Relaxed structures: Ta

The outermost plane of Ta on both faces of a (111) film of Ta was replaced by Ti, Fe or Nb. The film has 11 atoms in its cell. They relaxed, at the in-plane lattice that an earlier step gave it.

A (111) film of Ta, about 10 Å thick, relaxed in PBE:
11
Lattice="4.6937 0 0 -2.3469 4.0649 0 0 0 22.581" pbc="T T F"
Ta 0 2.71 6.806
Ta 2.347 1.355 7.529
Ta 0 0 8.319
Ta 0 2.71 9.44
Ta 2.347 1.355 10.319
Ta 0 0 11.291
Ta 0 2.71 12.262
Ta 2.347 1.355 13.141
Ta 0 0 14.262
Ta 0 2.71 15.052
Ta 2.347 1.355 15.775

A (111) film of Ta, about 10 Å thick, with Ti for the outermost Ta, relaxed in PBE:
11
Lattice="4.6937 0 0 -2.3469 4.0649 0 0 0 21.969" pbc="T T F"
Ti 0 2.71 6.416
Ta 2.347 1.355 7.325
Ta 0 0 8.075
Ta 0 2.71 9.068
Ta 2.347 1.355 10.033
Ta 0 0 10.985
Ta 0 2.71 11.936
Ta 2.347 1.355 12.901
Ta 0 0 13.894
Ta 0 2.71 14.644
Ti 2.347 1.355 15.553

A (111) film of Ta, about 10 Å thick, with Fe for the outermost Ta, spin-polarized, relaxed in PBE:
11
Lattice="4.6937 0 0 -2.3469 4.0649 0 0 0 21.969" pbc="T T F"
Fe 0 2.71 6.748
Ta 2.347 1.355 7.242
Ta 0 0 8.111
Ta 0 2.71 9.095
Ta 2.347 1.355 10.029
Ta 0 0 10.985
Ta 0 2.71 11.94
Ta 2.347 1.355 12.874
Ta 0 0 13.858
Ta 0 2.71 14.727
Fe 2.347 1.355 15.221

A (111) film of Ta, about 10 Å thick, with Nb for the outermost Ta, relaxed in PBE:
11
Lattice="4.6937 0 0 -2.3469 4.0649 0 0 0 21.969" pbc="T T F"
Nb 0 2.71 6.494
Ta 2.347 1.355 7.23
Ta 0 0 8.032
Ta 0 2.71 9.129
Ta 2.347 1.355 10.015
Ta 0 0 10.985
Ta 0 2.71 11.954
Ta 2.347 1.355 12.84
Ta 0 0 13.937
Ta 0 2.71 14.739
Nb 2.347 1.355 15.475
